Relaxed structures: Hg4SeTe3

One point defect at a time was put into Hg4SeTe3: Te vacancy (site 2 of 2); H interstitial. The perfect cell has 32 atoms. Its lattice was held, and the atoms relaxed.

Hg4SeTe3 (Pmn21), relaxed in PBEsol:
{"group": "Pmn2_1", "cell": {"a": 9.061, "b": 7.849, "c": 7.432}, "sites": [["Hg", "2a", 0, 0.1501, 0.9999], ["Hg", "2a", 0, 0.8277, 0.4811], ["Hg", "4b", 0.242, 0.6703, 0.0036], ["Se", "2a", 0, 0.8304, 0.1222], ["Te", "2a", 0, 0.1612, 0.6215], ["Te", "4b", 0.2484, 0.3308, 0.1239]]}

A neutral Te vacancy (site 2 of 2) in Hg4SeTe3 (Pmn21), 32-atom cell, relaxed in PBEsol:
31
Lattice="0 -7.8486 7.4325 0 7.8486 7.4325 -9.0614 0 -7.4325" pbc="T T T"
Te -8.967 -1.251 -4.504
Hg -9.054 1.402 -3.531
Se -8.978 -6.351 -0.899
Te -6.821 -2.574 -0.895
Te -4.332 1.285 -0.877
Se -9.042 1.38 -0.845
Hg -6.565 -5.272 -0.035
Hg -4.503 -1.367 0.151
Hg -6.747 2.149 0.157
Te -6.715 -5.254 2.83
Se -4.367 -1.183 2.831
Te -2.233 2.684 2.835
Te -8.981 -1.243 2.872
Te -6.731 2.746 2.871
Hg -6.538 -2.531 3.31
Hg -4.459 -6.737 3.746
Hg -2.397 5.385 3.701
Hg -9.036 1.405 3.819
Hg -6.38 5.494 3.756
Hg -2.247 -2.529 3.944
Hg -4.501 1.378 3.911
Hg -5.862 -3.033 6.233
Te -2.198 5.225 6.532
Te -4.462 0.933 6.647
Te -2.556 -2.338 6.698
Hg -2.033 -4.957 7.426
Hg -0.11 -1.191 7.441
Hg -2.327 2.525 7.478
Hg -0.489 7.092 7.704
Se -4.399 -1.224 9.972
Te -2.261 2.7 10.302

A neutral H interstitial in Hg4SeTe3 (Pmn21), 32-atom cell, relaxed in PBEsol:
33
Lattice="0 -7.8486 7.4325 0 7.8486 7.4325 -9.0614 0 -7.4325" pbc="T T T"
Te -9.056 -1.214 -4.559
Te -6.828 -2.607 -0.823
Te -4.529 1.234 -0.801
Se -9.031 1.335 -0.841
Hg -6.907 -5.279 -0.013
Hg -6.829 2.574 0.024
Hg -9.052 -1.14 0.067
Hg -4.533 -1.402 0.209
Te -6.803 -5.271 2.823
Te -6.786 2.584 2.85
Se -4.533 -1.304 2.883
Te -2.269 2.585 2.852
Se -4.533 6.536 3.267
Hg -6.752 -2.597 3.584
Hg -2.317 -2.6 3.585
Hg -4.526 -6.475 3.831
Hg -4.528 1.221 3.776
Hg -6.864 5.19 3.777
Hg -2.207 5.193 3.779
Hg -9.054 1.381 3.941
Hg 0 1.382 3.94
Te -6.95 -2.663 6.47
Te -2.116 -2.661 6.469
Se -0.028 -6.511 6.593
Te -4.529 1.306 6.6
Te -2.235 5.242 6.611
Hg -4.535 -1.45 6.731
Hg -2.151 2.569 7.418
Hg -2.233 -5.273 7.458
Hg -0.012 6.709 7.501
H -4.529 -1.291 9.203
Te -0.012 -1.214 10.304
Te -2.25 2.578 10.254
